Hexagonal Ni4HgGe from first principles

This crystal was modelled from Ni4CdGe (P-6m2; itself made from Ni2In by substitution) by replacing Cd by Hg.

Method
GPAW relaxed the cell in PBEsol, with GPAW's PBE PAW data sets, plane waves to 600 eV, Gaussian smearing of 0.1 eV. A copy was also relaxed with the machine-learned potential PET-OMat-S.

Computing times, on virtual CPUs of a shared server
Method | k-points | One run
PBEsol (GPAW) | 11×11×8 | 2 min on 4 CPUs
LAK (VASP) | 11×11×8 | not given
PET-OMat-S | n/a | 1.3 s on 1 CPU
One run is the wall time to compute the 6-atom cell from scratch, at fixed geometry with those k-points, plus any analysis of its bands, orbitals and charges, which differs between methods.

A machine-learned potential finds that this structure, once disturbed, distorts and gains at least 67 meV per atom. The density of states is a broadened average over interpolated bands, and can be 20% or more from the value at the Fermi level itself. The properties listed below are for a state with no moment on Ni.

Structure
The crystal is hexagonal (P-6m2). Its primitive cell in JSON:
{"lattice_angstrom": [[4.1458, 0.0, 0.0], [-2.0729, 3.5904, 0.0], [0.0, 0.0, 5.0687]], "species": ["Ni", "Ni", "Ni", "Ni", "Ge", "Hg"], "fractional": [[0.0, 0.0, 0.2586], [0.0, 0.0, 0.7414], [0.6667, 0.3333, 0.5], [0.3333, 0.6667, 0.0], [0.3333, 0.6667, 0.5], [0.6667, 0.3333, 0.0]]}

Properties
Property | PBEsol | PET-OMat-S
Formation energy (eV/atom) | −0.016 | 0.055
Volume per atom (Å³) | 12.57 | 13.11
Bulk modulus (GPa) | n/a | 158
Density of states at E_F (states/eV per atom) | 0.68 | n/a

It has no band gap in PBEsol, and the states at the Fermi level are mainly Ni d.

Stability
At 0 K, PET-OMat-S finds it unstable, with imaginary vibration at the zone centre (down to 63i cm⁻¹).